Relaxed structures: CdPtF6

In CdPtF6, every F atom was replaced by H or Cl. Each began in the structure of CdPtF6, and the atoms and the lattice relaxed within its symmetry.

CdPtF6 (R-3), relaxed in PBEsol (GPAW):
{"group": "R-3", "cell": {"a": 5.124, "c": 14.538}, "sites": [["Cd", "3a", 0, 0, 0], ["F", "18f", 0.0102, 0.6987, 0.4218], ["Pt", "3b", 0, 0, 0.5]]}
